Crystal record: Al2TeS (C2/m)

Al2TeS was derived from BSe (C2/m) by replacing Se by Te, then replacing B by Al, then replacing 50% of the Te by S in an ordered pattern.

Method
Structure relaxed by r2SCAN+D3(BJ) in our DFT code. Relaxed separately: the hybrid HSE06+D3(BJ) (our DFT code) and rVV10 (our DFT code).

Computing times, on virtual CPUs of a shared AMD EPYC server
Method | k-points | One run
r2SCAN+D3(BJ) (our DFT code) | 6×6×6 | 86 s on 1 CPU
r2SCAN+D3(BJ) (VASP) | 6×6×6 | not given
rVV10 (our DFT code) | 6×6×6 | 53 s on 1 CPU
r2SCAN+D3(BJ)-ATM (our DFT code) | 6×6×6 | 37 s on 1 CPU
TASK (GPAW) | 6×6×6 | not given
DD-r2SCANH (VASP) | 3×3×3 | not given
HSE06+D3(BJ) (our DFT code) | 4×4×4 | 61 s on 2 CPUs
One run is the wall time to compute the 8-atom cell from scratch, at fixed geometry with those k-points, plus any analysis of its bands, orbitals and charges, which differs between methods. One run of DD-r2SCANH (VASP) leaves out the run for its permittivity. Semilocal runs correct the energies, forces and stresses of HSE06+D3(BJ) (our DFT code) for a coarse k-mesh, and a single run's time leaves them out.

Spin-orbit coupling is left out of the properties listed below, though the crystal holds Te. The formation energy's elemental references include the S8 molecule. HSE06+D3(BJ) (our DFT code): In tests on layered crystals, this functional made a layer's own lattice about 1% too small, and put the layers about 3% too close. The HSE06+D3(BJ) k-mesh is coarse, which can put its gap about 0.05 eV off.

Structure
{"space_group": "C2/m (No. 12)", "abc_angstrom": [17.142, 3.853, 6.581], "angles": [90, 101.59, 90], "sites": [["Al", "4i", 0.1747, 0, 0.1923], ["Al", "4i", 0.3271, 0, 0.279], ["Te", "4i", 0.5941, 0, 0.3299], ["S", "4i", 0.1169, 0, 0.8426]]}

Properties
Band gap (eV): r2SCAN+D3(BJ) gives 1.38, HSE06+D3(BJ) gives 1.53, rVV10 gives 0.95
Formation energy (eV/atom): r2SCAN+D3(BJ) gives −0.702, HSE06+D3(BJ) gives −0.675, rVV10 gives −0.663
Volume per atom (Å³): r2SCAN+D3(BJ) gives 26.61, HSE06+D3(BJ) gives 25.26, rVV10 gives 27.20
Bulk modulus (GPa): rVV10 gives 28

In r2SCAN+D3(BJ) the gap is direct in this ordered cell; the valence edge is mainly S p and Te p. The hybrid DD-r2SCANH in the program VASP disagrees on the band gap, giving 2.17 eV. TASK in the program GPAW disagrees on the band gap, giving 1.95 eV. The cohesive energies that follow leave out zero-point motion and spin-orbit coupling. Auxiliary-field quantum Monte Carlo (AFQMC, in our DFT code with VASP) gives a cohesive energy of 3.87 ± 0.07 eV/atom at the r2SCAN+D3(BJ) geometry, while PBEsol gives 4.00, r2SCAN gives 3.80, Hartree-Fock gives 2.42 and the RPA on Hartree-Fock's orbitals gives 3.55.

Stability
At 0 K, r2SCAN+D3(BJ) finds no imaginary vibration at the zone centre, though HSE06+D3(BJ) finds almost no stiffness against one strain. Its r2SCAN+D3(BJ) energy of mixing from AlTe and AlS in the P-3m1 structure is +40 meV/atom.